Ba2MgCl6 (P-62m)

Ba2MgCl6 was modelled from Ba2SrCl6 (P-62m) by replacing Sr by Mg.

How was it computed?
r2SCAN: meta-GGA DFT (our DFT code), gave the structure
HSE06: hybrid DFT (VASP), relaxed for itself
PBEsol: plane-wave DFT (our DFT code), relaxed for itself

Computing times, on virtual CPUs of a shared AMD EPYC server
Method | k-points | One run
r2SCAN (our DFT code) | 4×4×6 | 50 s on 1 CPU
PBEsol (our DFT code) | 4×4×6 | 26 s on 1 CPU
r2SCAN+D3(BJ) (our DFT code) | 4×4×6 | 17 s on 1 CPU
TASK (GPAW) | 4×4×6 | not given
HSE06 (VASP) | 2×2×4 | not given
PBE0-1/3+SOC (our DFT code) | 2×2×4 | 3.7 min on 2 CPUs
One run is the wall time to compute the 9-atom cell from scratch, at fixed geometry with those k-points, plus any analysis of its bands, orbitals and charges, which differs between methods. Semilocal runs correct the energies, forces and stresses of HSE06 (VASP) and PBE0-1/3+SOC (our DFT code) for a coarse k-mesh, and a single run's time leaves them out.

A machine-learned potential finds that this structure, once disturbed, distorts and gains at least 34 meV per atom. The HSE06 k-mesh is coarse, which can put its gap about 0.05 eV off.

Where are the atoms?
The crystal is hexagonal (P-62m). Its primitive cell in extended XYZ format, in Å:
9
Lattice="7.0396 0 -4.0643 -7.0396 0 -4.0643 0 4.0213 0" pbc="T T T"
Cl 1.598 0 -0.923
Cl 0 0 -6.283
Cl -1.598 0 -0.923
Cl 4.083 2.011 -2.357
Cl 0 2.011 -3.414
Cl -4.083 2.011 -2.357
Mg 0 2.011 0
Ba -2.347 0 -4.064
Ba 2.347 0 -4.064

What is known of its stability?
At 0 K, r2SCAN finds a vibration that is very soft or unstable, though PBEsol finds no imaginary vibration at the zone centre.

What does the calculation predict?
Property | r2SCAN | HSE06 | PBEsol
Band gap (eV) | 4.08 | 4.84 | 3.48
Formation energy (eV/atom) | −2.541 | −2.331 | −2.288
Volume per atom (Å³) | 25.57 | 25.57 | 24.47
Mean static permittivity | n/a | n/a | 18.3
Bulk modulus (GPa) | n/a | n/a | 42

In r2SCAN the gap is direct; the valence edge is mainly Cl p; the conduction edge is mainly Ba d. PBE0-1/3 typically makes a semiconductor's gap 1.1 eV too wide. The hybrid PBE0-1/3+SOC in our DFT code disagrees on the band gap, giving 6.18 eV.